Relaxed structures: Zr5Sb3S

One point defect at a time was put into Zr5Sb3S: S vacancy; Zr vacancy (17-fold site); Sb vacancy. The perfect cell has 54 atoms. Its lattice was held, and the atoms relaxed.

Zr5Sb3S (P-31m), relaxed in r2SCAN:
{"group": "P-31m", "cell": {"a": 8.459, "c": 6.091}, "sites": [["S", "1a", 0, 0, 0], ["S", "1b", 0, 0, 0.5], ["Sb", "6k", 0, 0.398, 0.2502], ["Zr", "2c", "1/3", "2/3", 0], ["Zr", "2d", "1/3", "2/3", 0.5], ["Zr", "6k", 0, 0.2505, 0.7493]]}

Zr5Sb3S (P-31m), relaxed in PBEsol:
{"group": "P-31m", "cell": {"a": 8.368, "c": 6.027}, "sites": [["S", "1a", 0, 0, 0], ["S", "1b", 0, 0, 0.5], ["Sb", "6k", 0, 0.3988, 0.2502], ["Zr", "2c", "1/3", "2/3", 0], ["Zr", "2d", "1/3", "2/3", 0.5], ["Zr", "6k", 0, 0.2488, 0.7494]]}

Zr5Sb3S (P-31m), relaxed in r2SCAN+rVV10:
{"group": "P-31m", "cell": {"a": 8.439, "c": 6.06}, "sites": [["S", "1a", 0, 0, 0], ["S", "1b", 0, 0, 0.5], ["Sb", "6k", 0, 0.3977, 0.2502], ["Zr", "2c", "1/3", "2/3", 0], ["Zr", "2d", "1/3", "2/3", 0.5], ["Zr", "6k", 0, 0.251, 0.7494]]}

A neutral S vacancy in Zr5Sb3S (P-31m), 54-atom cell, relaxed in r2SCAN:
{"group": "R-3m", "cell": {"a": 14.652, "c": 18.274}, "sites": [["S", "3b", 0, 0, 0.5], ["S", "6c", 0, 0, 0.1525], ["S", "6c", 0, 0, 0.3286], ["Sb", "18h", 0.0674, 0.5337, 0.5852], ["Sb", "18h", 0.0689, 0.5344, 0.2501], ["Sb", "18h", 0.0693, 0.5347, 0.915], ["Zr", "18f", 0, 0.3366, 0], ["Zr", "18g", 0, 0.3338, 0.5], ["Zr", "18h", 0.0822, 0.1644, 0.7583], ["Zr", "18h", 0.0832, 0.1665, 0.4154], ["Zr", "18h", 0.0843, 0.1686, 0.0733]]}

A neutral S vacancy in Zr5Sb3S (P-31m), 54-atom cell, relaxed in PBEsol:
{"group": "R-3m", "cell": {"a": 14.494, "c": 18.081}, "sites": [["S", "3b", 0, 0, 0.5], ["S", "6c", 0, 0, 0.1537], ["S", "6c", 0, 0, 0.3294], ["Sb", "18h", 0.0673, 0.5337, 0.5856], ["Sb", "18h", 0.0684, 0.5342, 0.9146], ["Sb", "18h", 0.0685, 0.5342, 0.25], ["Zr", "18f", 0, 0.3366, 0], ["Zr", "18g", 0, 0.334, 0.5], ["Zr", "18h", 0.0816, 0.1631, 0.7576], ["Zr", "18h", 0.0826, 0.1652, 0.4155], ["Zr", "18h", 0.0841, 0.1683, 0.0751]]}

A neutral S vacancy in Zr5Sb3S (P-31m), 54-atom cell, relaxed in r2SCAN+rVV10:
{"group": "R-3m", "cell": {"a": 14.618, "c": 18.179}, "sites": [["S", "3b", 0, 0, 0.5], ["S", "6c", 0, 0, 0.1528], ["S", "6c", 0, 0, 0.3286], ["Sb", "18h", 0.0675, 0.5337, 0.5851], ["Sb", "18h", 0.0688, 0.5344, 0.2501], ["Sb", "18h", 0.0694, 0.5347, 0.915], ["Zr", "18f", 0, 0.3367, 0], ["Zr", "18g", 0, 0.3338, 0.5], ["Zr", "18h", 0.0824, 0.1648, 0.7579], ["Zr", "18h", 0.0833, 0.1667, 0.4154], ["Zr", "18h", 0.0843, 0.1686, 0.0736]]}

A neutral Zr vacancy (17-fold site) in Zr5Sb3S (P-31m), 54-atom cell, relaxed in r2SCAN:
53
Lattice="-4.2297 -7.326 -6.0912 4.2297 -7.326 6.0912 -8.4594 0 6.0912" pbc="T T T"
S -4.289 -7.326 -3.053
Sb -9.329 -7.326 -1.559
Sb -1.678 -11.731 -1.514
Zr -3.163 -9.156 -1.549
Zr -6.36 -7.326 -1.53
Zr -3.163 -5.496 -1.549
Sb -1.678 -2.922 -1.514
Zr -4.232 -12.2 -0.005
S -4.239 -7.326 -0.014
Zr -4.232 -2.452 -0.005
Zr -1.089 -12.828 1.523
Sb -6.784 -11.736 1.518
Sb -2.542 -10.236 1.532
Zr -5.285 -9.156 1.528
Sb -7.675 -7.326 1.546
Zr -2.089 -7.326 1.512
Sb 0.878 -7.326 1.534
Zr -5.285 -5.496 1.528
Sb -2.542 -4.416 1.532
Sb -6.784 -2.916 1.518
Zr -1.089 -1.824 1.523
Zr -4.23 -12.207 3.028
Zr 0.022 -9.786 3.034
S -4.224 -7.326 3.037
Zr 0.022 -4.866 3.034
Zr -4.23 -2.445 3.028
Zr -8.445 -9.782 3.071
Zr -8.445 -4.87 3.071
Zr -6.366 -7.326 4.542
Zr -7.392 -12.818 4.584
Sb -1.68 -11.742 4.566
Sb -5.901 -10.241 4.567
Zr -3.156 -9.16 4.56
Sb -9.333 -7.326 4.627
Sb -0.857 -7.326 4.552
Zr 2.109 -7.326 4.578
Zr -3.156 -5.492 4.56
Sb -5.901 -4.411 4.567
Sb -1.68 -2.91 4.566
Zr -7.392 -1.834 4.584
Zr -4.22 -12.205 6.083
Zr -8.431 -9.792 6.117
S -4.236 -7.326 6.091
S 4.184 -7.326 6.102
Zr -8.431 -4.861 6.117
Zr -4.22 -2.447 6.083
Sb -6.74 -11.854 7.62
Zr -5.294 -9.175 7.616
Zr -2.114 -7.326 7.63
Sb 0.841 -7.326 7.583
Zr -5.294 -5.477 7.616
Sb -6.74 -2.798 7.62
S -4.237 -7.326 9.143

A neutral Zr vacancy (17-fold site) in Zr5Sb3S (P-31m), 54-atom cell, relaxed in PBEsol:
53
Lattice="-4.1839 -7.2468 -6.0269 4.1839 -7.2468 6.0269 -8.3679 0 6.0269" pbc="T T T"
S -4.196 -7.247 -6.01
S -4.211 -7.247 -3.031
Sb -1.665 -11.598 -1.496
Zr -3.142 -9.043 -1.517
Sb -9.219 -7.247 -1.53
Zr -6.267 -7.247 -1.522
Zr -3.142 -5.45 -1.517
Sb -1.665 -2.896 -1.496
S -4.201 -7.247 -0.009
Zr -4.189 -2.426 -0.008
Zr -1.07 -12.705 1.5
Sb -6.705 -11.605 1.502
Sb -2.514 -10.13 1.515
Zr -5.226 -9.041 1.517
Sb -7.612 -7.247 1.526
Zr -2.092 -7.247 1.496
Sb 0.855 -7.247 1.519
Zr -5.226 -5.452 1.517
Sb -2.514 -4.363 1.515
Sb -6.705 -2.889 1.502
Zr -1.07 -1.788 1.5
Zr -4.186 -12.076 2.996
Zr -8.354 -9.681 3.038
Zr 0.023 -9.684 3.002
S -4.179 -7.247 3.008
Zr -8.354 -4.813 3.038
Zr 0.023 -4.809 3.002
Zr -4.186 -2.417 2.996
Zr -7.324 -12.693 4.522
Sb -1.667 -11.611 4.511
Sb -5.84 -10.137 4.52
Zr -3.131 -9.045 4.514
Zr -6.276 -7.247 4.5
Sb -0.838 -7.247 4.503
Zr 2.109 -7.247 4.535
Zr -3.131 -5.449 4.514
Sb -5.84 -4.357 4.52
Sb -1.667 -2.883 4.511
Zr -7.324 -1.801 4.522
Sb -9.223 -7.247 4.563
Zr -4.173 -12.069 6.02
S -4.192 -7.247 6.028
Zr -0.005 -4.821 6.019
Zr -4.173 -2.425 6.02
Zr -8.34 -9.685 6.053
Zr -8.34 -4.808 6.053
Sb -6.669 -11.725 7.54
Zr -5.232 -9.062 7.535
Sb 0.825 -7.247 7.506
Zr -5.232 -5.432 7.535
Sb -6.669 -2.768 7.54
Zr -2.11 -7.247 7.551
S -4.197 -7.247 9.043

A neutral Zr vacancy (17-fold site) in Zr5Sb3S (P-31m), 54-atom cell, relaxed in r2SCAN+rVV10:
53
Lattice="-4.2197 -7.3088 -6.0595 4.2197 -7.3088 6.0595 -8.4395 0 6.0595" pbc="T T T"
S -4.267 -7.309 -3.038
Sb -1.672 -11.706 -1.507
Zr -3.152 -9.139 -1.532
Sb -9.309 -7.309 -1.549
Zr -6.349 -7.309 -1.527
Zr -3.152 -5.479 -1.532
Sb -1.672 -2.912 -1.507
Zr -4.222 -12.172 -0.005
S -4.231 -7.309 -0.012
Zr -4.222 -2.445 -0.005
Zr -1.086 -12.795 1.517
Sb -6.769 -11.709 1.51
Sb -2.537 -10.211 1.523
Zr -5.278 -9.138 1.516
Sb -7.663 -7.309 1.535
Zr -2.08 -7.309 1.505
Sb 0.876 -7.309 1.523
Zr -5.278 -5.48 1.516
Sb -2.537 -4.407 1.523
Sb -6.769 -2.909 1.51
Zr -1.086 -1.823 1.517
Zr -4.22 -12.177 3.013
Zr 0.023 -9.765 3.019
S -4.216 -7.309 3.02
Zr 0.023 -4.853 3.019
Zr -4.22 -2.441 3.013
Zr -8.426 -9.758 3.054
Zr -8.426 -4.86 3.054
Sb -1.676 -11.715 4.542
Sb -5.887 -10.216 4.544
Zr -3.148 -9.143 4.54
Zr -6.355 -7.309 4.52
Sb -0.856 -7.309 4.528
Zr -3.148 -5.475 4.54
Sb -5.887 -4.402 4.544
Sb -1.676 -2.903 4.542
Zr -7.371 -12.786 4.556
Sb -9.313 -7.309 4.599
Zr 2.104 -7.309 4.559
Zr -7.371 -1.832 4.556
Zr -4.211 -12.176 6.05
Zr -8.412 -9.769 6.085
S -4.228 -7.309 6.059
S 4.184 -7.309 6.073
Zr -8.412 -4.849 6.085
Zr -4.211 -2.441 6.05
Sb 0.841 -7.309 7.548
Sb -6.725 -11.833 7.579
Zr -5.287 -9.159 7.575
Zr -2.105 -7.309 7.584
Zr -5.287 -5.459 7.575
Sb -6.725 -2.785 7.579
S -4.229 -7.309 9.094

A neutral Sb vacancy in Zr5Sb3S (P-31m), 54-atom cell, relaxed in r2SCAN:
53
Lattice="-4.2297 -7.326 -6.0912 4.2297 -7.326 6.0912 -8.4594 0 6.0912" pbc="T T T"
S -4.173 -7.326 -3.037
Sb -1.68 -11.729 -1.551
Zr -6.329 -7.326 -1.573
Sb -1.68 -2.923 -1.551
Zr -3.167 -9.158 -1.465
Zr -3.167 -5.494 -1.465
Sb -9.279 -7.326 -1.376
Zr -8.446 -9.754 0.019
Zr -0.022 -9.764 -0.008
S -4.296 -7.326 0.031
Zr -8.446 -4.898 0.019
Zr -0.022 -4.888 -0.008
Zr -1.047 -12.826 1.532
Sb -6.783 -11.744 1.524
Sb -2.571 -10.247 1.529
Zr -5.327 -9.167 1.548
Zr -10.479 -7.326 1.516
Zr -2.14 -7.326 1.53
Sb 0.84 -7.326 1.513
Zr -5.327 -5.485 1.548
Sb -2.571 -4.405 1.529
Sb -6.783 -2.908 1.524
Zr -1.047 -1.826 1.532
Zr -0.007 -9.771 3.036
Zr -8.441 -9.742 3.023
S -4.294 -7.326 3.049
Zr -8.441 -4.91 3.023
Zr -0.007 -4.881 3.036
Zr -4.249 -12.22 3.054
Zr -4.249 -2.432 3.054
Sb -9.279 -7.326 4.423
Zr -7.403 -12.813 4.532
Zr -3.168 -9.184 4.547
Zr 2.111 -7.326 4.53
Zr -3.168 -5.468 4.547
Zr -7.403 -1.839 4.532
Sb -1.683 -11.753 4.575
Sb -5.917 -10.243 4.582
Sb -0.864 -7.326 4.557
Sb -5.917 -4.409 4.582
Sb -1.683 -2.899 4.575
Zr -6.341 -7.326 4.657
Zr -0.002 -9.768 6.089
S -4.176 -7.326 6.087
Zr -0.002 -4.885 6.089
S -8.451 0 6.084
Sb -6.769 -11.748 7.608
Zr -5.296 -9.175 7.591
Zr -2.1 -7.326 7.643
Sb 0.868 -7.326 7.614
Zr -5.296 -5.477 7.591
Sb -6.769 -2.904 7.608
S -4.232 -7.326 9.117

A neutral Sb vacancy in Zr5Sb3S (P-31m), 54-atom cell, relaxed in PBEsol:
53
Lattice="-4.1839 -7.2468 -6.0269 4.1839 -7.2468 6.0269 -8.3679 0 6.0269" pbc="T T T"
S -4.128 -7.247 -3.013
Zr -6.249 -7.247 -1.57
Sb -1.665 -11.594 -1.536
Zr -3.145 -9.045 -1.462
Zr -3.145 -5.449 -1.462
Sb -1.665 -2.899 -1.536
Sb -9.183 -7.247 -1.387
Zr -0.017 -9.66 -0.008
Zr -8.357 -9.637 0.02
S -12.536 -7.247 -0.005
S -4.247 -7.247 0.019
Zr -8.357 -4.857 0.02
Zr -0.017 -4.833 -0.008
Zr -1.022 -12.7 1.515
Sb -6.709 -11.606 1.509
Sb -2.541 -10.141 1.513
Zr -5.258 -9.047 1.529
Zr -10.392 -7.247 1.503
Zr -2.133 -7.247 1.508
Sb 0.826 -7.247 1.505
Zr -5.258 -5.447 1.529
Sb -2.541 -4.353 1.513
Sb -6.709 -2.888 1.509
Zr -1.022 -1.794 1.515
Zr -4.2 -12.087 3.02
Zr -0.008 -9.668 3.004
Zr -8.349 -9.623 2.994
S -4.238 -7.247 3.022
Zr -8.349 -4.87 2.994
Zr -0.008 -4.825 3.004
Zr -4.2 -2.406 3.02
Sb -9.182 -7.247 4.41
Zr -7.334 -12.687 4.486
Sb -1.671 -11.621 4.534
Sb -5.853 -10.137 4.529
Zr -3.142 -9.066 4.507
Sb -0.847 -7.247 4.505
Zr 2.107 -7.247 4.492
Zr -3.142 -5.428 4.507
Sb -5.853 -4.356 4.529
Sb -1.671 -2.873 4.534
Zr -7.334 -1.807 4.486
Zr -6.257 -7.247 4.605
Zr -0.003 -9.662 6.024
S -4.138 -7.247 6.028
Zr -0.003 -4.832 6.024
Sb -6.69 -11.614 7.528
Zr -5.231 -9.057 7.518
Sb 0.853 -7.247 7.528
Zr -5.231 -5.437 7.518
Sb -6.69 -2.88 7.528
Zr -2.095 -7.247 7.559
S -4.186 -7.247 9.024

A neutral Sb vacancy in Zr5Sb3S (P-31m), 54-atom cell, relaxed in r2SCAN+rVV10:
53
Lattice="-4.2197 -7.3088 -6.0595 4.2197 -7.3088 6.0595 -8.4395 0 6.0595" pbc="T T T"
S -4.162 -7.309 -3.026
Zr -6.32 -7.309 -1.569
Sb -1.676 -11.702 -1.542
Zr -3.161 -9.141 -1.46
Zr -3.161 -5.476 -1.46
Sb -1.676 -2.916 -1.542
Sb -9.259 -7.309 -1.379
Zr -8.426 -9.727 0.02
Zr -0.022 -9.742 -0.005
S -12.643 -7.309 -0.006
S -4.287 -7.309 0.027
Zr -8.426 -4.89 0.02
Zr -0.022 -4.875 -0.005
Zr -1.047 -12.792 1.52
Sb -6.768 -11.715 1.515
Sb -2.567 -10.221 1.524
Zr -5.318 -9.145 1.537
Zr -10.439 -7.309 1.512
Zr -2.128 -7.309 1.516
Sb 0.842 -7.309 1.51
Zr -5.318 -5.473 1.537
Sb -2.567 -4.397 1.524
Sb -6.768 -2.903 1.515
Zr -1.047 -1.825 1.52
Zr -4.238 -12.191 3.037
Zr -8.422 -9.717 3.009
Zr -0.007 -9.748 3.021
S -4.28 -7.309 3.033
Zr -8.422 -4.9 3.009
Zr -0.007 -4.87 3.021
Zr -4.238 -2.427 3.037
Sb -9.259 -7.309 4.416
Zr -7.384 -12.778 4.506
Zr -3.157 -9.166 4.528
Sb -0.863 -7.309 4.533
Zr 2.102 -7.309 4.511
Zr -3.157 -5.452 4.528
Zr -7.384 -1.84 4.506
Sb -1.679 -11.727 4.551
Sb -5.902 -10.218 4.559
Zr -6.329 -7.309 4.631
Sb -5.902 -4.399 4.559
Sb -1.679 -2.89 4.551
Zr -0.003 -9.745 6.057
S -4.17 -7.309 6.056
Zr -0.003 -4.872 6.057
Sb -6.753 -11.724 7.569
Zr -5.286 -9.158 7.553
Zr -2.092 -7.309 7.6
Sb 0.866 -7.309 7.569
Zr -5.286 -5.46 7.553
Sb -6.753 -2.894 7.569
S -4.223 -7.309 9.07
